Relaxed structures: Ru3Co2Cu

Films of Ru3Co2Cu with (010) faces were cut to different thicknesses. Each has the bulk's composition, and bare surfaces. Indices refer to the conventional cell of the ordered crystal (Amm2). The in-plane lattice was held at the bulk's, and all atoms relaxed.

The (010) surface of Ru3Co2Cu (Amm2), 3.9 Å film, spin-polarized, relaxed in PBEsol:
18
Lattice="13.401 0 0 0 4.1411 0 0 0 15.6239" pbc="T T F"
Cu 0.839 2.071 6.506
Ru 8.364 0 6.636
Ru 12.669 0 6.592
Ru 5.055 2.071 6.588
Co 3.708 0 6.683
Co 9.605 2.071 6.721
Ru 1.46 0 7.812
Ru 6.001 0 7.812
Co 10.512 0 7.812
Co 2.932 2.071 7.812
Cu 7.34 2.071 7.812
Ru 11.883 2.071 7.812
Co 3.708 0 8.941
Co 9.605 2.071 8.902
Ru 8.364 0 8.988
Ru 12.669 0 9.032
Ru 5.055 2.071 9.036
Cu 0.839 2.071 9.118

The (010) surface of Ru3Co2Cu (Amm2), 5.2 Å film, spin-polarized, relaxed in PBEsol:
24
Lattice="13.401 0 0 0 4.1411 0 0 0 16.9359" pbc="T T F"
Cu 0.824 2.071 6.512
Ru 8.362 0 6.626
Ru 5.061 2.071 6.621
Co 3.723 0 6.746
Ru 12.671 0 6.667
Co 9.628 2.071 6.741
Ru 6.016 0 7.716
Ru 1.484 0 7.76
Co 10.455 0 7.818
Co 2.925 2.071 7.793
Cu 7.421 2.071 7.796
Ru 11.836 2.071 7.766
Co 3.755 0 9.118
Cu 0.721 2.071 9.14
Co 9.626 2.071 9.143
Ru 8.184 0 9.176
Ru 12.716 0 9.22
Ru 5.136 2.071 9.17
Co 10.423 0 10.19
Co 2.928 2.071 10.195
Ru 1.662 0 10.31
Ru 5.97 0 10.269
Ru 11.761 2.071 10.315
Cu 7.524 2.071 10.424

The (010) surface of Ru3Co2Cu (Amm2), 6.6 Å film, spin-polarized, relaxed in PBEsol:
30
Lattice="13.401 0 0 0 4.1411 0 0 0 18.2478" pbc="T T F"
Cu 0.85 2.071 6.503
Ru 8.346 0 6.616
Ru 12.648 0 6.607
Ru 5.091 2.071 6.58
Co 3.709 0 6.737
Co 9.613 2.071 6.72
Ru 1.487 0 7.742
Ru 6.009 0 7.766
Co 2.959 2.071 7.847
Cu 7.424 2.071 7.825
Ru 11.836 2.071 7.755
Co 10.455 0 7.859
Co 3.671 0 9.124
Ru 8.226 0 9.124
Ru 12.661 0 9.124
Cu 0.779 2.071 9.124
Ru 5.119 2.071 9.124
Co 9.704 2.071 9.124
Co 10.455 0 10.388
Co 2.959 2.071 10.401
Cu 7.424 2.071 10.423
Ru 1.487 0 10.506
Ru 6.009 0 10.482
Ru 11.836 2.071 10.493
Co 3.709 0 11.511
Co 9.613 2.071 11.528
Ru 8.346 0 11.632
Ru 12.648 0 11.641
Cu 0.85 2.071 11.745
Ru 5.091 2.071 11.668

The (010) surface of Ru3Co2Cu (Amm2), 7.9 Å film, spin-polarized, relaxed in PBEsol:
36
Lattice="13.401 0 0 0 4.1411 0 0 0 19.5598" pbc="T T F"
Cu 0.8 2.071 6.534
Ru 5.059 2.071 6.547
Ru 8.365 0 6.603
Ru 12.593 0 6.626
Co 3.691 0 6.747
Co 9.647 2.071 6.77
Ru 1.462 0 7.736
Ru 6.025 0 7.718
Co 2.953 2.071 7.828
Cu 7.433 2.071 7.79
Ru 11.849 2.071 7.796
Co 10.447 0 7.931
Co 3.692 0 9.128
Ru 8.25 0 9.1
Ru 5.137 2.071 9.074
Ru 12.69 0 9.156
Cu 0.801 2.071 9.165
Co 9.713 2.071 9.188
Ru 5.99 0 10.403
Co 10.392 0 10.432
Co 3.013 2.071 10.372
Cu 7.501 2.071 10.395
Ru 1.549 0 10.46
Ru 11.838 2.071 10.486
Co 3.746 0 11.628
Co 9.653 2.071 11.732
Ru 8.163 0 11.824
Ru 12.725 0 11.841
Cu 0.733 2.071 11.769
Ru 5.149 2.071 11.764
Co 10.392 0 12.813
Co 2.947 2.071 12.789
Ru 5.893 0 12.934
Ru 1.664 0 12.957
Cu 7.501 2.071 13.026
Ru 11.76 2.071 13.013
